Relaxed structures: Ti2N

Biaxial strain was applied to Ti2N in the (100) plane. Positive strain is tensile. The atoms and the rest of the lattice relaxed, so that the only stress is the imposed one.

Ti2N (I41/amd), relaxed in SOGGA11 (VASP):
{"group": "I4_1/amd", "origin": 2, "cell": {"a": 4.16, "c": 8.944}, "sites": [["N", "4b", 0, 0.25, 0.375], ["Ti", "8e", 0, 0.25, 0.1452]]}

Ti2N (I41/amd), -1% biaxial strain in the (100) plane, relaxed in r2SCAN (our DFT code):
{"group": "Imma", "cell": {"a": 4.087, "b": 4.154, "c": 8.765}, "sites": [["N", "4e", 0, 0.25, 0.375], ["Ti", "4e", 0, 0.25, 0.1426], ["Ti", "4e", 0, 0.25, 0.6073]]}

Ti2N (I41/amd), -1% biaxial strain in the (100) plane, relaxed in SOGGA11 (VASP):
{"group": "Imma", "cell": {"a": 4.118, "b": 4.184, "c": 8.855}, "sites": [["N", "4e", 0, 0.25, 0.375], ["Ti", "4e", 0, 0.25, 0.144], ["Ti", "4e", 0, 0.25, 0.6059]]}

Ti2N (I41/amd), -2% biaxial strain in the (100) plane, relaxed in r2SCAN (our DFT code):
{"group": "Imma", "cell": {"a": 4.046, "b": 4.182, "c": 8.676}, "sites": [["N", "4e", 0, 0.25, 0.3752], ["Ti", "4e", 0, 0.25, 0.1413], ["Ti", "4e", 0, 0.25, 0.6086]]}

Ti2N (I41/amd), -2% biaxial strain in the (100) plane, relaxed in SOGGA11 (VASP):
{"group": "Imma", "cell": {"a": 4.077, "b": 4.21, "c": 8.765}, "sites": [["N", "4e", 0, 0.25, 0.3751], ["Ti", "4e", 0, 0.25, 0.1428], ["Ti", "4e", 0, 0.25, 0.6071]]}

Ti2N (I41/amd), -3% biaxial strain in the (100) plane, relaxed in r2SCAN (our DFT code):
{"group": "Imma", "cell": {"a": 4.005, "b": 4.216, "c": 8.588}, "sites": [["N", "4e", 0, 0.25, 0.3754], ["Ti", "4e", 0, 0.25, 0.14], ["Ti", "4e", 0, 0.25, 0.6101]]}

Ti2N (I41/amd), -3% biaxial strain in the (100) plane, relaxed in PBEsol (our DFT code):
{"group": "Imma", "cell": {"a": 3.983, "b": 4.186, "c": 8.51}, "sites": [["N", "4e", 0, 0.25, 0.3754], ["Ti", "4e", 0, 0.25, 0.1398], ["Ti", "4e", 0, 0.25, 0.6103]]}

Ti2N (I41/amd), -3% biaxial strain in the (100) plane, relaxed in SOGGA11 (VASP):
{"group": "Imma", "cell": {"a": 4.035, "b": 4.241, "c": 8.676}, "sites": [["N", "4e", 0, 0.25, 0.3752], ["Ti", "4e", 0, 0.25, 0.1415], ["Ti", "4e", 0, 0.25, 0.6085]]}

Ti2N (I41/amd), -3% biaxial strain in the (100) plane, relaxed in AM05 (VASP):
{"group": "Imma", "cell": {"a": 3.982, "b": 4.184, "c": 8.505}, "sites": [["N", "4e", 0, 0.25, 0.3754], ["Ti", "4e", 0, 0.25, 0.1397], ["Ti", "4e", 0, 0.25, 0.6104]]}

Ti2N (I41/amd), -3% biaxial strain in the (100) plane, relaxed in HSE06 (our DFT code):
{"group": "Imma", "cell": {"a": 3.981, "b": 4.187, "c": 8.55}, "sites": [["N", "4e", 0, 0.25, 0.3752], ["Ti", "4e", 0, 0.25, 0.1409], ["Ti", "4e", 0, 0.25, 0.609]]}

Ti2N (I41/amd), -3% biaxial strain in the (100) plane, relaxed in LDA (CP2K):
{"group": "Imma", "cell": {"a": 3.953, "b": 4.155, "c": 8.444}, "sites": [["N", "4e", 0, 0.25, 0.3754], ["Ti", "4e", 0, 0.25, 0.1396], ["Ti", "4e", 0, 0.25, 0.6105]]}

Ti2N (I41/amd), -3% biaxial strain in the (100) plane, other dimensions held, relaxed in r2SCAN (our DFT code):
{"group": "Imma", "cell": {"a": 4.005, "b": 4.129, "c": 8.588}, "sites": [["N", "4e", 0, 0.25, 0.3752], ["Ti", "4e", 0, 0.25, 0.1401], ["Ti", "4e", 0, 0.25, 0.61]]}

Ti2N (I41/amd), -3% biaxial strain in the (100) plane, other dimensions held, relaxed in PBEsol (our DFT code):
{"group": "Imma", "cell": {"a": 3.983, "b": 4.106, "c": 8.51}, "sites": [["N", "4e", 0, 0.25, 0.3752], ["Ti", "4e", 0, 0.25, 0.1399], ["Ti", "4e", 0, 0.25, 0.6102]]}

Ti2N (I41/amd), -3% biaxial strain in the (100) plane, other dimensions held, relaxed in SOGGA11 (VASP):
{"group": "Imma", "cell": {"a": 4.035, "b": 4.16, "c": 8.676}, "sites": [["N", "4e", 0, 0.25, 0.3751], ["Ti", "4e", 0, 0.25, 0.1415], ["Ti", "4e", 0, 0.25, 0.6084]]}
